Relaxed structures: NiPtF6

In NiPtF6, every Ni atom was replaced by Pd or Cd. Each began in the structure of NiPtF6, and the atoms and the lattice relaxed within its symmetry.

PdPtF6 (R-3), relaxed in PBEsol (GPAW):
{"group": "R-3", "cell": {"a": 5.043, "c": 14.426}, "sites": [["F", "18f", 0.0076, 0.6879, 0.58], ["Pd", "3a", 0, 0, 0], ["Pt", "3b", 0, 0, 0.5]]}

CdPtF6 (R-3), held on the lattice of NiPtF6, relaxed in PBEsol (GPAW):
{"group": "R-3", "cell": {"a": 4.908, "c": 13.572}, "sites": [["Cd", "3a", 0, 0, 0], ["F", "18f", 0.0109, 0.3799, 0.9131], ["Pt", "3b", 0, 0, 0.5]]}
